Computed properties of FePO3 (R3m)

The starting structure is that of BiFeO3 (R3c), with Bi replaced by P.

The geometry is from PBEsol (VASP, 520 eV cutoff) under symmetry constraints. Single-point runs followed with local-orbital PBE+U (GPAW; U = 4.0 eV on Fe 3d). Values from the machine-learned potential PET-OMat-S follow a separate relaxation.

Computing times, on virtual CPUs of a shared server
Method | k-points | One run
PBEsol (VASP) | 5×5×5 | not given
PBE+U (GPAW) | 5×5×5 | 4.5 min on 2 CPUs
LAK (VASP) | 5×5×5 | not given
PET-OMat-S | n/a | under 1 s on 1 CPU
One run is the wall time to compute the 10-atom cell from scratch, at fixed geometry with those k-points, plus any analysis of its bands, orbitals and charges, which differs between methods.

The formation energy's elemental references include orthorhombic P. In PBEsol, the valence edge lies off the points of symmetry and was only roughly located, which at times puts the hole mass 10% or more off. Bulk FePO3 was computed with one antiparallel order, which can lower its symmetry. At its relaxed geometry under PBEsol, the parallel order ends about 310 meV per magnetic atom higher, and no other order was tried.

data_FePO3
_symmetry_space_group_name_H-M 'R3m'
_symmetry_Int_Tables_number 160
_cell_length_a 5.434
_cell_length_b 5.434
_cell_length_c 7.355
_cell_angle_alpha 90
_cell_angle_beta 90
_cell_angle_gamma 120
loop_
_atom_site_label
_atom_site_fract_x
_atom_site_fract_y
_atom_site_fract_z
O1 0.1481 0.2962 0.209
P1 0 0 0.0872
Fe1 0 0 0.4397

Fe has 6 O at 1.90 to 2.20 Å; P has 3 O at 1.66 Å.

Property | Method and value
Band gap (eV) | PBEsol gives 0.85, PBE+U gives 1.49
Formation energy (eV/atom) | PBEsol gives −1.416
Volume per atom (Å³) | PBEsol gives 12.54, PET-OMat-S gives 13.56
Bulk modulus (GPa) | PET-OMat-S gives 82
Harmonic-mean electron mass (m_e) | PBEsol gives 4.481
Harmonic-mean hole mass (m_e) | PBEsol gives 2.56

In PBEsol the gap is indirect; the conduction edge is mainly Fe d.

At 0 K, PET-OMat-S finds no imaginary vibration in a supercell of 80 atoms.